Relaxed structures: InAl3O6

In InAl3O6, every Al atom was replaced by Sc or Lu. Each began in the structure of InAl3O6, and the atoms and the lattice relaxed within its symmetry.

InAl3O6 (Pm), relaxed in r2SCAN (VASP):
{"group": "Pm", "cell": {"a": 5.597, "b": 2.981, "c": 6.632, "beta": 103.39}, "sites": [["Al", "1a", 0.3391, 0, 0.0039], ["Al", "1a", 0.818, 0, 0.4038], ["Al", "1b", 0.3322, 0.5, 0.4451], ["In", "1b", 0.797, 0.5, 0.904], ["O", "1a", 0.0316, 0, 0.9121], ["O", "1a", 0.1692, 0, 0.5213], ["O", "1a", 0.4323, 0, 0.2741], ["O", "1b", 0.434, 0.5, 0.9082], ["O", "1b", 0.6818, 0.5, 0.567], ["O", "1b", 0.8588, 0.5, 0.2425]]}

InSc3O6 (Pm), relaxed in PBE (GPAW):
{"group": "Pm", "cell": {"a": 5.996, "b": 3.451, "c": 6.493, "beta": 107.92}, "sites": [["In", "1b", 0.8087, 0.5, 0.9327], ["O", "1a", 0.1943, 0, 0.571], ["O", "1a", 0.4159, 0, 0.2581], ["O", "1a", 0.9652, 0, 0.8699], ["O", "1b", 0.4548, 0.5, 0.8906], ["O", "1b", 0.6869, 0.5, 0.5712], ["O", "1b", 0.9228, 0.5, 0.2714], ["Sc", "1a", 0.3099, 0, 0.9259], ["Sc", "1a", 0.8209, 0, 0.4533], ["Sc", "1b", 0.3145, 0.5, 0.4379]]}

InLu3O6 (Pm), relaxed in PBE (GPAW):
{"group": "Pm", "cell": {"a": 6.253, "b": 3.623, "c": 6.666, "beta": 108.19}, "sites": [["In", "1b", 0.8089, 0.5, 0.9274], ["Lu", "1a", 0.3088, 0, 0.9255], ["Lu", "1a", 0.814, 0, 0.4459], ["Lu", "1b", 0.3172, 0.5, 0.4475], ["O", "1a", 0.1892, 0, 0.5714], ["O", "1a", 0.425, 0, 0.2672], ["O", "1a", 0.9581, 0, 0.8798], ["O", "1b", 0.4596, 0.5, 0.8774], ["O", "1b", 0.6953, 0.5, 0.5796], ["O", "1b", 0.9179, 0.5, 0.2603]]}
